Relaxed structures: HfZr2Se6

In HfZr2Se6, one Zr atom in 6 was replaced by Ti or Sn. All runs used one cell of 27 atoms, in which the atoms and the lattice relaxed.

HfZr2Se6 (P-31m), relaxed in r2SCAN+D3(BJ) (VASP):
{"group": "P-31m", "cell": {"a": 6.533, "c": 6.181}, "sites": [["Hf", "1a", 0, 0, 0], ["Se", "6k", 0, 0.3302, 0.7472], ["Zr", "2c", "1/3", "2/3", 0]]}

HfZr2Se6 (P-31m), relaxed in rev-vdW-DF2 (VASP):
{"group": "P-31m", "cell": {"a": 6.506, "c": 6.152}, "sites": [["Hf", "1a", 0, 0, 0], ["Se", "6k", 0, 0.3307, 0.7416], ["Zr", "2c", "1/3", "2/3", 0]]}

Ti substituting for Zr in HfZr2Se6 (P-31m), 1 in 6, relaxed in r2SCAN+D3(BJ) (VASP):
{"group": "R32", "cell": {"a": 11.243, "c": 18.503}, "sites": [["Hf", "9d", 0, 0.6682, 0], ["Se", "18f", 0.1055, 0.8913, 0.9172], ["Se", "18f", 0.1093, 0.5563, 0.9151], ["Se", "18f", 0.11, 0.5566, 0.2487], ["Ti", "3a", 0, 0, 0], ["Zr", "6c", 0, 0, 0.3325], ["Zr", "9d", 0, 0.3312, 0]]}

Ti substituting for Zr in HfZr2Se6 (P-31m), 1 in 6, relaxed in rev-vdW-DF2 (VASP):
{"group": "R32", "cell": {"a": 11.198, "c": 18.416}, "sites": [["Hf", "9d", 0, 0.6682, 0], ["Se", "18f", 0.1057, 0.8915, 0.9154], ["Se", "18f", 0.1095, 0.5561, 0.9132], ["Se", "18f", 0.1102, 0.5564, 0.2467], ["Ti", "3a", 0, 0, 0], ["Zr", "6c", 0, 0, 0.3327], ["Zr", "9d", 0, 0.3311, 0]]}

Sn substituting for Zr in HfZr2Se6 (P-31m), 1 in 6, relaxed in r2SCAN+D3(BJ) (VASP):
{"group": "R32", "cell": {"a": 11.343, "c": 18.589}, "sites": [["Hf", "9d", 0, 0.6647, 0], ["Se", "18f", 0.1081, 0.556, 0.5824], ["Se", "18f", 0.1097, 0.5564, 0.2491], ["Se", "18f", 0.1097, 0.8873, 0.2495], ["Sn", "3a", 0, 0, 0], ["Zr", "6c", 0, 0, 0.335], ["Zr", "9d", 0, 0.3348, 0]]}

Sn substituting for Zr in HfZr2Se6 (P-31m), 1 in 6, relaxed in rev-vdW-DF2 (VASP):
{"group": "R32", "cell": {"a": 11.314, "c": 18.424}, "sites": [["Hf", "9d", 0, 0.664, 0], ["Se", "18f", 0.1043, 0.5538, 0.5802], ["Se", "18f", 0.1096, 0.888, 0.247], ["Se", "18f", 0.1101, 0.5564, 0.2469], ["Sn", "3a", 0, 0, 0], ["Zr", "6c", 0, 0, 0.3348], ["Zr", "9d", 0, 0.3359, 0]]}
